HfTa3CN2 (Imm2)

HfTa3CN2 was modelled from HfNb3CN2 (Imm2; itself made from Nb4N3 by substitution) by replacing Nb by Ta.

How was it computed?
VASP relaxed the cell in r2SCAN, with PBE PAW potentials (C, N, Hf_pv, Ta_pv), a 520 eV cutoff, Gaussian smearing of 0.1 eV. A copy was also relaxed with the machine-learned potential PET-OMAD-S.

Computing times, on virtual CPUs of a shared Intel Xeon server
Method | k-points | One run
r2SCAN (VASP) | 12×12×12 | not given
r2SCAN (GPAW) | 12×12×12 | 23 min on 8 CPUs
mBEEF (VASP) | 12×12×12 | not given
PET-OMAD-S | n/a | under 1 s on 1 CPU
One run is the wall time to compute the 7-atom cell from scratch, at fixed geometry with those k-points, plus any analysis of its bands, orbitals and charges, which differs between methods.

The formation energy's elemental references include diamond-cubic C. The density of states is a broadened average over interpolated bands, and can be 20% or more from the value at the Fermi level itself.

What does the calculation predict?
Property | r2SCAN | PET-OMAD-S
Formation energy (eV/atom) | −1.096 | −1.117
Volume per atom (Å³) | 12.31 | 12.08
Bulk modulus (GPa) | n/a | 272
Density of states at E_F (states/eV per atom) | 0.38 | n/a

It has no band gap in r2SCAN, and the states at the Fermi level are mainly Ta d.

What is known of its stability?
At 0 K, PET-OMAD-S finds no imaginary vibration in a supercell of 56 atoms.

Where are the atoms?
The crystal is orthorhombic (Imm2). Its primitive cell in JSON:
{"lattice_angstrom": [[-2.2235, 2.2319, 4.3395], [2.2235, -2.2319, 4.3395], [2.2235, 2.2319, -4.3395]], "species": ["C", "N", "N", "Ta", "Ta", "Ta", "Hf"], "fractional": [[0.7516, 0.2516, 0.5], [0.2514, 0.7514, 0.5], [0.9992, 0.9992, 0.0], [0.5048, 0.0048, 0.5], [0.7422, 0.7422, 0.0], [0.9994, 0.4994, 0.5], [0.2515, 0.2515, 0.0]]}